Relaxed structures: ScIn2AlN4

One point defect at a time was put into ScIn2AlN4: In-on-Sc antisite; In vacancy; N interstitial. The perfect cell has 32 atoms. Its lattice was held, and the atoms relaxed.

A neutral In-on-Sc antisite in ScIn2AlN4 (R-3m), 32-atom cell, relaxed in PBEsol (VASP):
{"group": "R-3m", "cell": {"a": 6.333, "c": 30.906}, "sites": [["Al", "3a", 0, 0, 0], ["Al", "9e", 0, 0.5, 0], ["In", "3b", 0, 0, 0.5], ["In", "6c", 0, 0, 0.2531], ["In", "18h", 0.0006, 0.5003, 0.7477], ["N", "6c", 0, 0, 0.1268], ["N", "6c", 0, 0, 0.3682], ["N", "18h", 0.001, 0.5005, 0.6314], ["N", "18h", 0.0045, 0.5022, 0.8754], ["Sc", "9d", 0, 0.5, 0.5]]}

A neutral In vacancy in ScIn2AlN4 (R-3m), 32-atom cell, spin-polarized, relaxed in PBEsol (VASP):
{"group": "R3m", "cell": {"a": 6.333, "c": 30.906}, "sites": [["Al", "3a", 0, 0, 0.9995], ["Al", "9b", 0.0148, 0.5074, 0.9968], ["In", "3a", 0, 0, 0.7473], ["In", "9b", 0.0007, 0.5004, 0.7481], ["In", "9b", 0.0013, 0.5006, 0.2519], ["N", "3a", 0, 0, 0.1266], ["N", "3a", 0, 0, 0.3688], ["N", "3a", 0, 0, 0.6313], ["N", "3a", 0, 0, 0.8747], ["N", "9b", 0.0002, 0.5001, 0.3692], ["N", "9b", 0.0128, 0.5064, 0.6341], ["N", "9b", 0.1685, 0.3369, 0.4585], ["N", "9b", 0.1723, 0.3445, 0.2052], ["Sc", "3a", 0, 0, 0.4986], ["Sc", "9b", 0.1703, 0.3406, 0.8366]]}

A neutral N interstitial in ScIn2AlN4 (R-3m), 32-atom cell, relaxed in PBEsol (VASP):
33
Lattice="6.3334 0 0 3.1667 -5.4849 0 -3.1667 1.8283 -10.302" pbc="T T T"
Al 4.723 -0.93 -10.255
Al 1.566 -0.833 -10.214
Al 2.982 1.722 -10.238
Al 0.061 1.773 -10.214
N 0.012 -1.827 -9.176
N -1.576 0.924 -9.176
N 1.544 0.892 -9.148
N 3.275 -1.765 -9.031
In 1.573 -2.748 -7.802
In 4.74 -2.747 -7.713
In -0.048 -0.027 -7.732
In 3.158 -0.006 -7.713
N 3.115 -3.682 -6.369
N 6.285 -3.685 -6.395
N 1.536 -0.947 -6.369
N 4.704 -0.941 -6.332
Sc 3.118 -1.857 -5.153
Sc 6.267 -1.853 -5.148
Sc 1.51 0.872 -5.115
Sc 4.696 0.868 -5.148
N -0.092 -0.053 -3.96
N 1.511 -2.784 -3.896
N 4.689 -2.786 -3.865
N 3.099 -0.032 -3.865
In 3.039 -3.654 -2.578
In 1.523 -1.026 -2.577
In 6.313 -3.668 -2.524
In 4.704 -0.941 -2.484
N 4.104 -4.944 -1.303
N 3.111 -1.861 -1.072
N 7.832 -4.624 -1.032
N 6.245 -1.875 -1.032
N 5.184 -4.32 -0.809
